Computed properties of Sr2HfPbO6 (P21/c)

The starting structure is a calculated one from the Alexandria database (agm004969305).

Method
We optimised the atoms and lattice with plane-wave HSE06 in our DFT code, keeping the symmetry. For comparison we relaxed it with r2SCAN (our DFT code) and the machine-learned potential SevenNet-0+D3(BJ).

Computing times, on virtual CPUs of a shared AMD EPYC server
Method | k-points | One run
HSE06 (our DFT code) | 5×4×5 | 78 s on 6 CPUs
HSE06 (VASP) | 3×3×3 | not given
r2SCAN (our DFT code) | 5×4×5 | 1.8 min on 2 CPUs
TPSS (VASP) | 5×4×5 | not given
TASK (VASP) | 5×4×5 | not given
HISS (our DFT code) | 3×3×3 | 81 s on 2 CPUs
SevenNet-0+D3(BJ) | n/a | under 1 s on 1 CPU
One run is the wall time to compute the 20-atom cell from scratch, at fixed geometry with those k-points, plus any analysis of its bands, orbitals and charges, which differs between methods. Semilocal runs correct the energies, forces and stresses of HSE06 (VASP) and HISS (our DFT code) for a coarse k-mesh, and a single run's time leaves them out.

Spin-orbit coupling is left out of the properties listed below, though the crystal holds Pb.

Structure
The crystal is monoclinic (P21/c). Its primitive cell in extended XYZ format, in Å:
20
Lattice="5.8002 0 -0.0013 0 5.8768 0 -5.7978 0 8.2404" pbc="T T T"
O -3.367 3.079 6.219
O 3.37 2.798 2.02
O 0.471 0.141 6.14
O -0.468 5.736 2.099
O -1.653 1.212 4.463
O 1.655 4.664 3.776
O -1.243 4.151 7.897
O 1.246 1.726 0.342
O -1.189 4.207 4.481
O 1.192 1.67 3.758
O -1.707 1.269 7.878
O 1.709 4.608 0.361
Sr 0.05 3.155 2.056
Sr -0.048 2.722 6.183
Sr 2.851 0.217 2.063
Sr -2.849 5.66 6.176
Hf 2.9 2.938 -0.001
Hf 0.001 0 4.12
Pb -2.899 2.938 4.12
Pb 0 0 0

Stability
At 0 K, PBEsol in our DFT code finds no imaginary vibration at the zone centre.

Properties
Property | HSE06 | r2SCAN | SevenNet-0+D3(BJ)
Band gap (eV) | 4.00 | 2.88 | n/a
Formation energy (eV/atom) | −2.579 | −2.790 | −2.688
Volume per atom (Å³) | 14.04 | 14.13 | 14.27
Bulk modulus (GPa) | n/a | n/a | 132
Harmonic-mean electron mass (m_e) | n/a | 0.496 | n/a
Shear modulus (GPa) | n/a | n/a | 65

In HSE06 the gap is indirect; the conduction edge is mainly Pb s, O p and Hf d.